Crystal record: CsBi2NbSe6 (C2/m)

CsBi2NbSe6 was built from KLa2NbO6 (C2/m) by replacing La by Bi, then replacing O by Se, then replacing K by Cs.

We optimised the atoms and lattice with plane-wave PBEsol in VASP, keeping the symmetry. We then ran G0W0@r2SCAN (VASP) on the result. For comparison we relaxed it with the machine-learned potential SevenNet-l3i5.

Computing times, on virtual CPUs of a shared AMD EPYC server
Method | k-points | One run
PBEsol (VASP) | 3×3×2 | 6.2 min on 4 CPUs
r2SCAN (VASP) | 3×3×2 | 9.9 min on 6 CPUs
mBEEF (VASP) | 3×3×2 | 11 min on 6 CPUs
r2SCANh (VASP) | 2×2×1 | 7.8 min on 16 CPUs
HSE06 (VASP) | 2×2×1 | 8.7 min on 16 CPUs
G0W0@r2SCAN (VASP) | 2×2×2 | 69 min on 16 CPUs
SevenNet-l3i5 | n/a | under 1 s on 1 CPU
One run is the wall time to compute the 20-atom cell from scratch, at fixed geometry with those k-points, plus any analysis of its bands, orbitals and charges, which differs between methods.

An atom moved by 1.6 Å as the cell relaxed, so its bonds may not be those that it was built with. The cell's proportions changed by 74% as it relaxed. The G0W0@r2SCAN gap is rough, as its basis and k-mesh aren't fully converged. Spin-orbit coupling is left out of the properties listed below, though the crystal holds Bi.

data_CsBi2NbSe6
_symmetry_space_group_name_H-M 'C2/m'
_symmetry_Int_Tables_number 12
_cell_length_a 21.17
_cell_length_b 7.375
_cell_length_c 9.075
_cell_angle_alpha 90
_cell_angle_beta 113.68
_cell_angle_gamma 90
loop_
_atom_site_label
_atom_site_fract_x
_atom_site_fract_y
_atom_site_fract_z
Se1 0 0.2355 0
Se2 0.3543 0 0.0906
Se3 0.0861 0.2574 0.4911
Se4 0.2368 0.2242 0.2817
Cs1 0.8664 0 0.1033
Nb1 0.3394 0 0.3394
Bi1 0.192 0 0.4831
Bi2 0.5016 0 0.2118

At 0 K, SevenNet-l3i5 finds no imaginary vibration at the zone centre.

Band gap (eV): PBEsol gives 0.68, G0W0@r2SCAN gives 1.28
Formation energy (eV/atom): PBEsol gives −0.562, SevenNet-l3i5 gives −0.648
Volume per atom (Å³): PBEsol gives 32.44, SevenNet-l3i5 gives 35.83
Bulk modulus (GPa): SevenNet-l3i5 gives 12

In PBEsol the gap is nearly direct; the valence edge is mainly Se p; the conduction edge is mainly Nb d and Bi p.